Trigonal Ba2CaScTi2O9 from first principles

Ba2CaScTi2O9 was built from Ba3ScTi2O9 (P-3m1) by replacing 33.3% of the Ba by Ca in an ordered pattern.

Method
r2SCAN: meta-GGA DFT (our DFT code), gave the structure
HSE06: hybrid DFT (our DFT code), relaxed for itself
PBEsol: plane-wave DFT (our DFT code), relaxed for itself
SevenNet-0: machine-learned potential, relaxed for itself

Computing times, on virtual CPUs of a shared AMD EPYC server
Method | k-points | One run
r2SCAN (our DFT code) | 6×6×4 | 48 s on 1 CPU
r2SCAN (VASP) | 6×6×4 | not given
PBEsol (our DFT code) | 6×6×4 | 32 s on 1 CPU
rMS-RPBEl (VASP) | 6×6×4 | not given
r2SCAN (our DFT code, second run) | 6×6×4 | 37 s on 1 CPU
HSE06 (our DFT code) | 6×6×4 | 44 s on 4 CPUs
SevenNet-0 | n/a | under 1 s on 1 CPU
One run is the wall time to compute the 15-atom cell from scratch, at fixed geometry with those k-points, plus any analysis of its bands, orbitals and charges, which differs between methods.

HSE06 tends to make a metal's bands too wide and its moments too large, so a GGA is often nearer to measurement. The density of states is a broadened average over interpolated bands, and can be 20% or more from the value at the Fermi level itself.

Structure
{"space_group": "P-3m1 (No. 164)", "abc_angstrom": [5.666, 5.666, 6.963], "angles": [90, 90, 120], "sites": [["O", "3e", 0, 0.5, 0], ["O", "6i", 0.3393, 0.1696, 0.3182], ["Sc", "1b", 0, 0, 0.5], ["Ti", "2d", 0.6667, 0.3333, 0.1653], ["Ca", "1a", 0, 0, 0], ["Ba", "2d", 0.3333, 0.6667, 0.3293]]}

Stability
At 0 K, PBEsol finds it unstable, with imaginary vibration at the zone centre (down to 89i cm⁻¹).

Properties
Formation energy (eV/atom): r2SCAN gives −3.280, HSE06 gives −3.066, PBEsol gives −3.101, SevenNet-0 gives −3.036
Volume per atom (Å³): r2SCAN gives 12.91, HSE06 gives 12.81, PBEsol gives 12.69, SevenNet-0 gives 13.24
Bulk modulus (GPa): PBEsol gives 160, SevenNet-0 gives 143
Density of states within 0.4 eV of E_F (states/eV per atom): r2SCAN gives 0.48, HSE06 gives 0.37, PBEsol gives 0.49
Shear modulus (GPa): PBEsol gives 89, SevenNet-0 gives 71
Debye temperature from elasticity (K): PBEsol gives 584, SevenNet-0 gives 528

It has no band gap in r2SCAN, and the states at the Fermi level are mainly O p. It has none in HSE06 either.